Relaxed structures: HfGe2

Superlattices of HfGe2 and ZrGe2 were built with (001) interfaces. Each has n planes of Hf and then n of Zr, and n was varied. Each stands free: its atoms and lattice relaxed, so the two kinds of layer share one in-plane lattice. The two pure crystals are given unstrained, in the same structure.

HfZrGe4 (Amm2), 1 + 1 superlattice, relaxed in PBEsol (GPAW):
{"group": "Amm2", "cell": {"a": 3.76, "b": 3.792, "c": 14.815}, "sites": [["Ge", "2a", 0, 0, 0.4401], ["Ge", "2a", 0, 0, 0.7492], ["Ge", "2b", 0.5, 0, 0.2496], ["Ge", "2b", 0.5, 0, 0.5615], ["Hf", "2a", 0, 0, 0.1042], ["Zr", "2b", 0.5, 0, 0.8953]]}

HfZrGe4 (C2/m), 2 + 2 superlattice, relaxed in PBEsol (GPAW):
{"group": "C2/m", "cell": {"a": 14.807, "b": 3.789, "c": 7.532, "beta": 90.0}, "sites": [["Ge", "4i", 0.0608, 0.5, 0.8742], ["Ge", "4i", 0.0609, 0.5, 0.3758], ["Ge", "4i", 0.2497, 0.5, 0.6248], ["Ge", "4i", 0.25, 0, 0.8747], ["Hf", "4i", 0.1045, 0, 0.6249], ["Zr", "4i", 0.1042, 0, 0.1252]]}

ZrGe2 (Cmcm), relaxed in r2SCAN (VASP):
{"group": "Cmcm", "cell": {"a": 3.81, "b": 15.24, "c": 3.77}, "sites": [["Ge", "4c", 0, 0.2502, 0.25], ["Ge", "4c", 0, 0.4425, 0.75], ["Zr", "4c", 0, 0.1064, 0.75]]}
